Relaxed structures: LuCo2Ge2

A uniaxial stress strained LuCo2Ge2 along [001]. Positive strain is tensile. The atoms and the rest of the lattice relaxed, so that the only stress is the imposed one.

LuCo2Ge2 (I4/mmm), relaxed in LDA (VASP):
{"group": "I4/mmm", "cell": {"a": 3.833, "c": 9.896}, "sites": [["Co", "4d", 0, 0.5, 0.25], ["Ge", "4e", 0, 0, 0.374], ["Lu", "2a", 0, 0, 0]]}

LuCo2Ge2 (I4/mmm), relaxed in HISS (our DFT code):
{"group": "I4/mmm", "cell": {"a": 3.898, "c": 9.747}, "sites": [["Co", "4d", 0, 0.5, 0.25], ["Ge", "4e", 0, 0, 0.3712], ["Lu", "2a", 0, 0, 0]]}

LuCo2Ge2 (I4/mmm), -3% uniaxial strain along [001], relaxed in r2SCAN (our DFT code):
{"group": "I4/mmm", "cell": {"a": 3.916, "c": 9.695}, "sites": [["Co", "4d", 0, 0.5, 0.25], ["Ge", "4e", 0, 0, 0.3732], ["Lu", "2a", 0, 0, 0]]}

LuCo2Ge2 (I4/mmm), -3% uniaxial strain along [001], relaxed in PBEsol (our DFT code):
{"group": "I4/mmm", "cell": {"a": 3.903, "c": 9.649}, "sites": [["Co", "4d", 0, 0.5, 0.25], ["Ge", "4e", 0, 0, 0.3733], ["Lu", "2a", 0, 0, 0]]}

LuCo2Ge2 (I4/mmm), -3% uniaxial strain along [001], relaxed in LDA (VASP):
{"group": "I4/mmm", "cell": {"a": 3.878, "c": 9.6}, "sites": [["Co", "4d", 0, 0.5, 0.25], ["Ge", "4e", 0, 0, 0.3728], ["Lu", "2a", 0, 0, 0]]}

LuCo2Ge2 (I4/mmm), -3% uniaxial strain along [001], relaxed in HSE06 (our DFT code):
{"group": "I4/mmm", "cell": {"a": 3.929, "c": 9.595}, "sites": [["Co", "4d", 0, 0.5, 0.25], ["Ge", "4e", 0, 0, 0.3718], ["Lu", "2a", 0, 0, 0]]}

LuCo2Ge2 (I4/mmm), -3% uniaxial strain along [001], relaxed in HISS (our DFT code):
{"group": "I4/mmm", "cell": {"a": 3.931, "c": 9.456}, "sites": [["Co", "4d", 0, 0.5, 0.25], ["Ge", "4e", 0, 0, 0.3709], ["Lu", "2a", 0, 0, 0]]}

LuCo2Ge2 (I4/mmm), -1.5% uniaxial strain along [001], relaxed in r2SCAN (our DFT code):
{"group": "I4/mmm", "cell": {"a": 3.896, "c": 9.845}, "sites": [["Co", "4d", 0, 0.5, 0.25], ["Ge", "4e", 0, 0, 0.3737], ["Lu", "2a", 0, 0, 0]]}

LuCo2Ge2 (I4/mmm), -1.5% uniaxial strain along [001], relaxed in PBEsol (our DFT code):
{"group": "I4/mmm", "cell": {"a": 3.881, "c": 9.799}, "sites": [["Co", "4d", 0, 0.5, 0.25], ["Ge", "4e", 0, 0, 0.374], ["Lu", "2a", 0, 0, 0]]}

LuCo2Ge2 (I4/mmm), -1.5% uniaxial strain along [001], relaxed in LDA (VASP):
{"group": "I4/mmm", "cell": {"a": 3.855, "c": 9.748}, "sites": [["Co", "4d", 0, 0.5, 0.25], ["Ge", "4e", 0, 0, 0.3735], ["Lu", "2a", 0, 0, 0]]}

LuCo2Ge2 (I4/mmm), -1.5% uniaxial strain along [001], relaxed in HSE06 (our DFT code):
{"group": "I4/mmm", "cell": {"a": 3.912, "c": 9.744}, "sites": [["Co", "4d", 0, 0.5, 0.25], ["Ge", "4e", 0, 0, 0.372], ["Lu", "2a", 0, 0, 0]]}

LuCo2Ge2 (I4/mmm), -1.5% uniaxial strain along [001], relaxed in HISS (our DFT code):
{"group": "I4/mmm", "cell": {"a": 3.914, "c": 9.602}, "sites": [["Co", "4d", 0, 0.5, 0.25], ["Ge", "4e", 0, 0, 0.3711], ["Lu", "2a", 0, 0, 0]]}

LuCo2Ge2 (I4/mmm), +1.5% uniaxial strain along [001], relaxed in r2SCAN (our DFT code):
{"group": "I4/mmm", "cell": {"a": 3.86, "c": 10.145}, "sites": [["Co", "4d", 0, 0.5, 0.25], ["Ge", "4e", 0, 0, 0.3741], ["Lu", "2a", 0, 0, 0]]}

LuCo2Ge2 (I4/mmm), +1.5% uniaxial strain along [001], relaxed in PBEsol (our DFT code):
{"group": "I4/mmm", "cell": {"a": 3.84, "c": 10.097}, "sites": [["Co", "4d", 0, 0.5, 0.25], ["Ge", "4e", 0, 0, 0.3748], ["Lu", "2a", 0, 0, 0]]}

LuCo2Ge2 (I4/mmm), +1.5% uniaxial strain along [001], relaxed in LDA (VASP):
{"group": "I4/mmm", "cell": {"a": 3.813, "c": 10.045}, "sites": [["Co", "4d", 0, 0.5, 0.25], ["Ge", "4e", 0, 0, 0.3744], ["Lu", "2a", 0, 0, 0]]}

LuCo2Ge2 (I4/mmm), +1.5% uniaxial strain along [001], relaxed in HSE06 (our DFT code):
{"group": "I4/mmm", "cell": {"a": 3.881, "c": 10.041}, "sites": [["Co", "4d", 0, 0.5, 0.25], ["Ge", "4e", 0, 0, 0.372], ["Lu", "2a", 0, 0, 0]]}

LuCo2Ge2 (I4/mmm), +1.5% uniaxial strain along [001], relaxed in HISS (our DFT code):
{"group": "I4/mmm", "cell": {"a": 3.883, "c": 9.894}, "sites": [["Co", "4d", 0, 0.5, 0.25], ["Ge", "4e", 0, 0, 0.3711], ["Lu", "2a", 0, 0, 0]]}

LuCo2Ge2 (I4/mmm), +3% uniaxial strain along [001], relaxed in r2SCAN (our DFT code):
{"group": "I4/mmm", "cell": {"a": 3.845, "c": 10.295}, "sites": [["Co", "4d", 0, 0.5, 0.25], ["Ge", "4e", 0, 0, 0.374], ["Lu", "2a", 0, 0, 0]]}

LuCo2Ge2 (I4/mmm), +3% uniaxial strain along [001], relaxed in PBEsol (our DFT code):
{"group": "I4/mmm", "cell": {"a": 3.823, "c": 10.246}, "sites": [["Co", "4d", 0, 0.5, 0.25], ["Ge", "4e", 0, 0, 0.3749], ["Lu", "2a", 0, 0, 0]]}

LuCo2Ge2 (I4/mmm), +3% uniaxial strain along [001], relaxed in LDA (VASP):
{"group": "I4/mmm", "cell": {"a": 3.795, "c": 10.194}, "sites": [["Co", "4d", 0, 0.5, 0.25], ["Ge", "4e", 0, 0, 0.3745], ["Lu", "2a", 0, 0, 0]]}

LuCo2Ge2 (I4/mmm), +3% uniaxial strain along [001], relaxed in HSE06 (our DFT code):
{"group": "I4/mmm", "cell": {"a": 3.865, "c": 10.189}, "sites": [["Co", "4d", 0, 0.5, 0.25], ["Ge", "4e", 0, 0, 0.3719], ["Lu", "2a", 0, 0, 0]]}

LuCo2Ge2 (I4/mmm), +3% uniaxial strain along [001], relaxed in HISS (our DFT code):
{"group": "I4/mmm", "cell": {"a": 3.867, "c": 10.041}, "sites": [["Co", "4d", 0, 0.5, 0.25], ["Ge", "4e", 0, 0, 0.371], ["Lu", "2a", 0, 0, 0]]}

LuCo2Ge2 (I4/mmm), +3% uniaxial strain along [001], other dimensions held, relaxed in r2SCAN (our DFT code):
{"group": "I4/mmm", "cell": {"a": 3.877, "c": 10.295}, "sites": [["Co", "4d", 0, 0.5, 0.25], ["Ge", "4e", 0, 0, 0.3734], ["Lu", "2a", 0, 0, 0]]}

LuCo2Ge2 (I4/mmm), +3% uniaxial strain along [001], other dimensions held, relaxed in PBEsol (our DFT code):
{"group": "I4/mmm", "cell": {"a": 3.859, "c": 10.246}, "sites": [["Co", "4d", 0, 0.5, 0.25], ["Ge", "4e", 0, 0, 0.3741], ["Lu", "2a", 0, 0, 0]]}

LuCo2Ge2 (I4/mmm), +3% uniaxial strain along [001], other dimensions held, relaxed in LDA (VASP):
{"group": "I4/mmm", "cell": {"a": 3.833, "c": 10.194}, "sites": [["Co", "4d", 0, 0.5, 0.25], ["Ge", "4e", 0, 0, 0.3737], ["Lu", "2a", 0, 0, 0]]}

LuCo2Ge2 (I4/mmm), +3% uniaxial strain along [001], other dimensions held, relaxed in HSE06 (our DFT code):
{"group": "I4/mmm", "cell": {"a": 3.896, "c": 10.189}, "sites": [["Co", "4d", 0, 0.5, 0.25], ["Ge", "4e", 0, 0, 0.3713], ["Lu", "2a", 0, 0, 0]]}

LuCo2Ge2 (I4/mmm), +3% uniaxial strain along [001], other dimensions held, relaxed in HISS (our DFT code):
{"group": "I4/mmm", "cell": {"a": 3.898, "c": 10.041}, "sites": [["Co", "4d", 0, 0.5, 0.25], ["Ge", "4e", 0, 0, 0.3704], ["Lu", "2a", 0, 0, 0]]}
